Crystal record: Fe2Pd5 (Immm)

Fe2Pd5 was derived from Fe2Co5 (Immm; itself made from Co by substitution) by replacing Co by Pd.

We optimised the atoms and lattice with plane-wave PBEsol, keeping the symmetry. For comparison we relaxed it with the machine-learned potential MACE-MPA-0.

Computing times, on virtual CPUs of a shared Intel Xeon server
Method | k-points | One run
PBEsol | 14×14×14 | 3.4 min on 8 CPUs
MACE-MPA-0 | n/a | under 1 s on 1 CPU
PBEsol+DMFT (w2dynamics) | 14×14×14 | not given
One run is the wall time to compute the 7-atom cell from scratch, at fixed geometry with those k-points, plus any analysis of its bands, orbitals and charges, which differs between methods. DMFT's k-points and times are for primitive cells, which can have fewer atoms, and one run covers its bands and all the iterations of its loop.

The density of states is a broadened average over interpolated bands, and can be 20% or more from the value at the Fermi level itself. Bulk Fe2Pd5 was computed with parallel spins. At its relaxed geometry under PBEsol, the lower of two antiparallel starts ends within 15 meV per magnetic atom, so the true order is left open.

Property | PBEsol | MACE-MPA-0
Formation energy (eV/atom) | −0.072 | −0.087
Spin moment per atom (μB) | 1.09 | n/a
Volume per atom (Å³) | 13.87 | 14.68
Bulk modulus (GPa) | n/a | 165
Density of states at E_F (states/eV per atom) | 0.69 | n/a

It has no band gap in PBEsol, and the states at the Fermi level are mainly Pd d and Fe d. Dynamical mean-field theory (PBEsol+DMFT in w2dynamics; U = 6.6 eV and J = 0.82 eV on Fe d; U = 5.1 eV and J = 0.7 eV on Pd d) describes the paramagnet at 600 K. Such results depend on U and J. The paramagnet is a bad metal, in which d electrons of Fe scatter too strongly to form quasiparticles, so it has no mass enhancement. It has unscreened d moments of up to 2.9 μB.

At 0 K, MACE-MPA-0 finds no imaginary vibration in a supercell of 56 atoms.

The crystal is orthorhombic (Immm). Its primitive cell in extended XYZ format, in Å:
7
Lattice="-2.7137 0 0 0 3.725 0 1.3569 -1.8625 -9.6062" pbc="T T T"
Fe -1.357 1.862 -6.846
Fe 0 0 -2.76
Pd -1.357 1.862 -1.434
Pd 0 0 0
Pd 0 0 -8.173
Pd 0 0 -5.518
Pd -1.357 1.862 -4.088